Relaxed structures: V3Au

In V3Au, one V atom in 24 was replaced by Al, Ga or Re. All runs used one cell of 32 atoms, in which the atoms and the lattice relaxed.

Al substituting for V in V3Au (Pm-3n), 1 in 24, relaxed in r2SCAN:
{"group": "I-4m2", "cell": {"a": 9.662, "c": 9.745}, "sites": [["Al", "2d", 0, 0.5, 0.75], ["Au", "8i", 0, 0.2485, 0.3716], ["Au", "8i", 0, 0.251, 0.8717], ["V", "2a", 0, 0, 0], ["V", "2b", 0, 0, 0.5], ["V", "2c", 0, 0.5, 0.25], ["V", "4e", 0, 0, 0.2502], ["V", "4f", 0, 0.5, 0.0151], ["V", "16j", 0.1238, 0.2504, 0.1223], ["V", "16j", 0.1251, 0.2493, 0.6229]]}

Al substituting for V in V3Au (Pm-3n), 1 in 24, relaxed in PBEsol:
{"group": "I-4m2", "cell": {"a": 9.605, "c": 9.674}, "sites": [["Al", "2d", 0, 0.5, 0.75], ["Au", "8i", 0, 0.2483, 0.3717], ["Au", "8i", 0, 0.2514, 0.8719], ["V", "2a", 0, 0, 0], ["V", "2b", 0, 0, 0.5], ["V", "2c", 0, 0.5, 0.25], ["V", "4e", 0, 0, 0.2489], ["V", "4f", 0, 0.5, 0.0159], ["V", "16j", 0.1244, 0.2503, 0.1224], ["V", "16j", 0.1247, 0.249, 0.6225]]}

Ga substituting for V in V3Au (Pm-3n), 1 in 24, relaxed in r2SCAN:
{"group": "I-4m2", "cell": {"a": 9.668, "c": 9.736}, "sites": [["Au", "8i", 0, 0.248, 0.8728], ["Au", "8i", 0, 0.248, 0.3719], ["Ga", "2d", 0, 0.5, 0.75], ["V", "2a", 0, 0, 0], ["V", "2b", 0, 0, 0.5], ["V", "2c", 0, 0.5, 0.25], ["V", "4e", 0, 0, 0.2515], ["V", "4f", 0, 0.5, 0.0134], ["V", "16j", 0.1241, 0.2517, 0.1228], ["V", "16j", 0.1254, 0.25, 0.6235]]}

Ga substituting for V in V3Au (Pm-3n), 1 in 24, relaxed in PBEsol:
{"group": "I-4m2", "cell": {"a": 9.61, "c": 9.664}, "sites": [["Au", "8i", 0, 0.2478, 0.3721], ["Au", "8i", 0, 0.2486, 0.873], ["Ga", "2d", 0, 0.5, 0.75], ["V", "2a", 0, 0, 0], ["V", "2b", 0, 0, 0.5], ["V", "2c", 0, 0.5, 0.25], ["V", "4e", 0, 0, 0.2504], ["V", "4f", 0, 0.5, 0.0143], ["V", "16j", 0.1245, 0.2516, 0.1229], ["V", "16j", 0.125, 0.2498, 0.6231]]}

Re substituting for V in V3Au (Pm-3n), 1 in 24, spin-polarized, relaxed in r2SCAN (doubtful):
{"group": "I-4m2", "cell": {"a": 9.706, "c": 9.758}, "sites": [["Au", "8i", 0, 0.2461, 0.8808], ["Au", "8i", 0, 0.249, 0.3784], ["Re", "2d", 0, 0.5, 0.75], ["V", "2a", 0, 0, 0], ["V", "2b", 0, 0, 0.5], ["V", "2c", 0, 0.5, 0.25], ["V", "4e", 0, 0, 0.2505], ["V", "4f", 0, 0.5, 0.0013], ["V", "16j", 0.125, 0.253, 0.6288], ["V", "16j", 0.1257, 0.2514, 0.1284]]}

Re substituting for V in V3Au (Pm-3n), 1 in 24, spin-polarized, relaxed in PBEsol:
{"group": "I-4m2", "cell": {"a": 9.617, "c": 9.644}, "sites": [["Au", "8i", 0, 0.2446, 0.8798], ["Au", "8i", 0, 0.2474, 0.3763], ["Re", "2d", 0, 0.5, 0.75], ["V", "2a", 0, 0, 0], ["V", "2b", 0, 0, 0.5], ["V", "2c", 0, 0.5, 0.25], ["V", "4e", 0, 0, 0.2498], ["V", "4f", 0, 0.5, 0.0037], ["V", "16j", 0.1234, 0.2534, 0.6275], ["V", "16j", 0.126, 0.2526, 0.1276]]}
